Relaxed structures: Ag

Biaxial strain was applied to pure Ag in the (11-20) plane. Positive strain is tensile. The atoms and the rest of the lattice relaxed, so that the only stress is the imposed one.

Ag (P63/mmc), relaxed in rVV10 (VASP):
{"group": "P6_3/mmc", "cell": {"a": 2.957, "c": 4.806}, "sites": [["Ag", "2c", "1/3", "2/3", 0.25]]}

Ag (P63/mmc), -1.5% biaxial strain in the (11-20) plane, relaxed in r2SCAN (VASP) (doubtful: the k-mesh, or the interpolation on it, may be too coarse):
{"group": "Cmcm", "cell": {"a": 2.961, "b": 4.965, "c": 4.665}, "sites": [["Ag", "4c", 0, 0.329, 0.75]]}

Ag (P63/mmc), -1.5% biaxial strain in the (11-20) plane, relaxed in PBEsol (GPAW):
{"group": "Cmcm", "cell": {"a": 2.92, "b": 4.896, "c": 4.612}, "sites": [["Ag", "4c", 0, 0.329, 0.75]]}

Ag (P63/mmc), -1.5% biaxial strain in the (11-20) plane, relaxed in rVV10 (VASP):
{"group": "Cmcm", "cell": {"a": 3.009, "b": 5.044, "c": 4.735}, "sites": [["Ag", "4c", 0, 0.3286, 0.75]]}

Ag (P63/mmc), -0.75% biaxial strain in the (11-20) plane, relaxed in r2SCAN (VASP) (doubtful: the k-mesh, or the interpolation on it, may be too coarse):
{"group": "Cmcm", "cell": {"a": 2.933, "b": 5.002, "c": 4.701}, "sites": [["Ag", "4c", 0, 0.3314, 0.75]]}

Ag (P63/mmc), -0.75% biaxial strain in the (11-20) plane, relaxed in PBEsol (GPAW):
{"group": "Cmcm", "cell": {"a": 2.894, "b": 4.933, "c": 4.647}, "sites": [["Ag", "4c", 0, 0.3314, 0.75]]}

Ag (P63/mmc), -0.75% biaxial strain in the (11-20) plane, relaxed in rVV10 (VASP):
{"group": "Cmcm", "cell": {"a": 2.98, "b": 5.083, "c": 4.771}, "sites": [["Ag", "4c", 0, 0.3311, 0.75]]}

Ag (P63/mmc), +0.75% biaxial strain in the (11-20) plane, relaxed in r2SCAN (VASP) (doubtful: the k-mesh, or the interpolation on it, may be too coarse):
{"group": "Cmcm", "cell": {"a": 2.891, "b": 5.078, "c": 4.772}, "sites": [["Ag", "4c", 0, 0.335, 0.25]]}

Ag (P63/mmc), +0.75% biaxial strain in the (11-20) plane, relaxed in PBEsol (GPAW):
{"group": "Cmcm", "cell": {"a": 2.843, "b": 5.008, "c": 4.717}, "sites": [["Ag", "4c", 0, 0.3354, 0.25]]}

Ag (P63/mmc), +0.75% biaxial strain in the (11-20) plane, relaxed in rVV10 (VASP):
{"group": "Cmcm", "cell": {"a": 2.936, "b": 5.159, "c": 4.843}, "sites": [["Ag", "4c", 0, 0.3351, 0.25]]}

Ag (P63/mmc), +1.5% biaxial strain in the (11-20) plane, relaxed in r2SCAN (VASP) (doubtful: the k-mesh, or the interpolation on it, may be too coarse):
{"group": "Cmcm", "cell": {"a": 2.866, "b": 5.116, "c": 4.808}, "sites": [["Ag", "4c", 0, 0.3369, 0.25]]}

Ag (P63/mmc), +1.5% biaxial strain in the (11-20) plane, relaxed in PBEsol (GPAW):
{"group": "Cmcm", "cell": {"a": 2.819, "b": 5.045, "c": 4.752}, "sites": [["Ag", "4c", 0, 0.337, 0.25]]}

Ag (P63/mmc), +1.5% biaxial strain in the (11-20) plane, relaxed in rVV10 (VASP):
{"group": "Cmcm", "cell": {"a": 2.913, "b": 5.198, "c": 4.879}, "sites": [["Ag", "4c", 0, 0.3367, 0.25]]}

Ag (P63/mmc), +1.5% biaxial strain in the (11-20) plane, other dimensions held, relaxed in r2SCAN (VASP) (doubtful: the k-mesh, or the interpolation on it, may be too coarse):
{"group": "Cmcm", "cell": {"a": 2.91, "b": 5.116, "c": 4.808}, "sites": [["Ag", "4c", 0, 0.3352, 0.25]]}

Ag (P63/mmc), +1.5% biaxial strain in the (11-20) plane, other dimensions held, relaxed in PBEsol (GPAW):
{"group": "Cmcm", "cell": {"a": 2.87, "b": 5.045, "c": 4.752}, "sites": [["Ag", "4c", 0, 0.3351, 0.25]]}

Ag (P63/mmc), +1.5% biaxial strain in the (11-20) plane, other dimensions held, relaxed in rVV10 (VASP):
{"group": "Cmcm", "cell": {"a": 2.957, "b": 5.198, "c": 4.879}, "sites": [["Ag", "4c", 0, 0.335, 0.25]]}
